Monoclinic Hf3CoPd2Si3 from first principles

The starting structure is that of HfPdGe (P21/m), with the Pd on one of its sites replaced by Co, and Ge replaced by Si.

VASP relaxed the atoms and the lattice in PBE, with PBE PAW potentials (Si, Co, Pd, Hf_pv), a 520 eV cutoff, Gaussian smearing of 0.1 eV and 4×7×3 k-points along the computed cell's own vectors. The spins are collinear and spin–orbit coupling is left out, so no moment has an orbital part. An atom's moment is the part within a sphere round it, so the atoms' moments needn't add up to the cell's.

Computing times, on virtual CPUs of a shared Intel Xeon server
Method | k-points | Work | Runs | Total CPU time
PBE (VASP) | 4×7×3 | 1 cell of 18 atoms, relaxed | 4 | 1.7 h
A total includes any relaxation, mostly from another method's geometry, and further runs for band edges, spin states, other properties or references, whose cells and meshes can differ.

The PBE formation energy is against the pure elements, each relaxed by the same method, and has no fitted corrections. In a test on known compounds, such values lay typically 0.05 eV per atom from measured enthalpies, and over 0.18 in one case of ten. It doesn't show whether the crystal is stable against other compounds.

The crystal is monoclinic, P21/m (No. 11), with a = 6.577 Å, b = 3.865 Å, c = 11.083 Å, β = 91.2°. These and the sites are of the conventional cell, and the computed one has 18 atoms.

Element | Site | Position | Spin moment in PBE (μB)
Si | 2e | 0.2194, 1/4, 0.5686 | 0.00
Si | 2e | 0.2737, 3/4, 0.2599 | 0.00
Si | 2e | 0.7645, 1/4, 0.0880 | 0.00
Co | 2e | 0.1422, 3/4, 0.4608 | 0.00
Pd | 2e | 0.0117, 3/4, 0.0936 | 0.00
Pd | 2e | 0.3583, 1/4, 0.7900 | 0.00
Hf | 2e | 0.3480, 1/4, 0.0810 | 0.00
Hf | 2e | 0.4860, 1/4, 0.3856 | 0.00
Hf | 2e | 0.0062, 3/4, 0.6942 | 0.00

Net spin moment of the 18-atom cell: PBE gives 0.00 μB
Formation energy: PBE gives −0.931 eV/atom
Volume: PBE gives 15.65 Å³ per atom

In PBE the state given has no atom with a moment of 0.1 μB or more, and no gap or one of under 0.1 eV. Its spins started with sizes of 2.5 μB on Co. The crystal was first relaxed from a start with parallel spins, and one other pattern of signs was then tried at that geometry. That ended with much the same moments as the first. An order that wasn't tried may lie lower. The relaxation kept the symmetry of the atoms and their starting spins. Any distortions of under 0.02 Å were then averaged out.